Gd3RbK2S6 (C2/m)

Gd3RbK2S6 was built from GdTlS2 (R-3m) by replacing 33.3% of the Tl by Rb in an ordered pattern, then replacing Tl by K.

Structure relaxed by PBEsol in our DFT code. Also run on that structure: PBEsol+U (VASP; U = 6 eV on Gd f). Relaxed separately: the hybrid HSE06 (our DFT code).

Computing times, on virtual CPUs of a shared AMD EPYC server
Method | k-points | One run
PBEsol (our DFT code) | 4×4×3 | 90 s on 1 CPU
PBEsol+U (VASP) | 4×4×3 | not given
r2SCAN (our DFT code) | 4×4×3 | 48 s on 2 CPUs
v2-sregTM (VASP) | 4×4×3 | not given
B1WC (VASP) | 2×2×2 | not given
HSE06 (our DFT code) | 3×3×2 | 89 s on 2 CPUs
One run is the wall time to compute the 12-atom cell from scratch, at fixed geometry with those k-points, plus any analysis of its bands, orbitals and charges, which differs between methods. Semilocal runs correct the energies, forces and stresses of HSE06 (our DFT code) for a coarse k-mesh, and a single run's time leaves them out.

The formation energy's elemental references include the S8 molecule. PBEsol: Without U the 4f levels lie too near the Fermi level. HSE06: An open 4f shell can settle in one of several states, which need not be the lowest. PBEsol+U: An open 4f shell can settle in one of several states. The HSE06 k-mesh is coarse, which can put its gap about 0.05 eV off. Bulk Gd3RbK2S6 was computed with parallel spins. At its relaxed geometry under PBEsol, the lower of two antiparallel starts ends within 15 meV per magnetic atom, so the true order is left open. A review of the runs doubts the band gap from HSE06 (our DFT code), as the k-points may have missed a band edge, or a crossing of bands.

data_Gd3RbK2S6
_symmetry_space_group_name_H-M 'C2/m'
_symmetry_Int_Tables_number 12
_cell_length_a 7.015
_cell_length_b 12.15
_cell_length_c 7.717
_cell_angle_alpha 90
_cell_angle_beta 107.64
_cell_angle_gamma 90
loop_
_atom_site_label
_atom_site_fract_x
_atom_site_fract_y
_atom_site_fract_z
S1 0.236 0 0.7004
S2 0.2678 0.1679 0.2995
Gd1 0 0.1665 0.5
Gd2 0 0.5 0.5
Rb1 0 0 0
K1 0 0.3333 0

Method | Band gap (eV) | Formation energy (eV/atom) | Spin moment per atom (μB) | Volume per atom (Å³)
PBEsol | 1.79 | −1.920 | 1.75 | 26.12
HSE06 | 3.25 | −2.039 | 1.75 | 27.18
PBEsol+U | 1.94 | n/a | 1.75 | n/a

In PBEsol the valence edge is mainly S p; the conduction edge is mainly Gd f.

At 0 K, PBEsol finds no imaginary vibration at the zone centre.